Relaxed structures: Ba2Bi

Biaxial strain was applied to Ba2Bi in the (001) plane. Positive strain is tensile. The atoms and the rest of the lattice relaxed, so that the only stress is the imposed one.

Ba2Bi (I4/mmm), relaxed in PBE (VASP):
{"group": "I4/mmm", "cell": {"a": 5.372, "c": 19.313}, "sites": [["Ba", "4c", 0, 0.5, 0], ["Ba", "4e", 0, 0, 0.3204], ["Bi", "4e", 0, 0, 0.1341]]}

Ba2Bi (I4/mmm), -1% biaxial strain in the (001) plane, relaxed in PBE (VASP):
{"group": "I4/mmm", "cell": {"a": 5.319, "c": 19.402}, "sites": [["Ba", "4c", 0, 0.5, 0], ["Ba", "4e", 0, 0, 0.3204], ["Bi", "4e", 0, 0, 0.1342]]}

Ba2Bi (I4/mmm), +1% biaxial strain in the (001) plane, relaxed in PBE (VASP):
{"group": "I4/mmm", "cell": {"a": 5.426, "c": 19.228}, "sites": [["Ba", "4c", 0, 0.5, 0], ["Ba", "4e", 0, 0, 0.3205], ["Bi", "4e", 0, 0, 0.134]]}

Ba2Bi (I4/mmm), +2% biaxial strain in the (001) plane, relaxed in PBE (VASP):
{"group": "I4/mmm", "cell": {"a": 5.48, "c": 19.144}, "sites": [["Ba", "4c", 0, 0.5, 0], ["Ba", "4e", 0, 0, 0.3205], ["Bi", "4e", 0, 0, 0.1338]]}

Ba2Bi (I4/mmm), +2% biaxial strain in the (001) plane, other dimensions held, relaxed in PBE (VASP):
{"group": "I4/mmm", "cell": {"a": 5.48, "c": 19.313}, "sites": [["Ba", "4c", 0, 0.5, 0], ["Ba", "4e", 0, 0, 0.3204], ["Bi", "4e", 0, 0, 0.1338]]}
